Computed properties of TaOTe (Pmn21)

This crystal was derived from TaOSe (Pmn21; itself made from NbO2 by substitution) by replacing Se by Te.

How was it computed?
VASP relaxed the cell in PBEsol, with PBE PAW potentials (O, Te, Ta_pv), a 520 eV cutoff, Gaussian smearing of 0.1 eV.

Computing times, on virtual CPUs of a shared server
Method | k-points | One run
PBEsol (VASP) | 11×6×6 | 2.7 min on 1 CPU
r2SCAN (VASP) | 11×6×6 | 3.3 min on 4 CPUs
One run is the wall time to compute the 6-atom cell from scratch, at fixed geometry with those k-points, plus any analysis of its bands, orbitals and charges, which differs between methods.

The cell's proportions changed by 22% as it relaxed. A machine-learned potential finds that this structure, once disturbed, distorts and gains at least 52 meV per atom. The density of states is a broadened average over interpolated bands, and can be 20% or more from the value at the Fermi level itself.

Where are the atoms?
The crystal is orthorhombic (Pmn21). Its primitive cell in POSCAR format:
TaOTe
1.0
3.5464 0 0
0 5.3393 0
0 0 5.5924
O Te Ta
2 2 2
Direct
0.5 0.6037 0.7807
0 0.3963 0.2807
0 0.1137 0.7564
0.5 0.8863 0.2564
0.5 0.4125 0.463
0 0.5875 0.963

What does the calculation predict?
Property | PBEsol
Formation energy (eV/atom) | −1.247
Volume per atom (Å³) | 17.65
Density of states at E_F (states/eV per atom) | 0.60

It has no band gap in PBEsol, and the states at the Fermi level are mainly Ta d. The machine-learned potential MACE-MPA-0 has no result, as it relaxes the parent to another structure.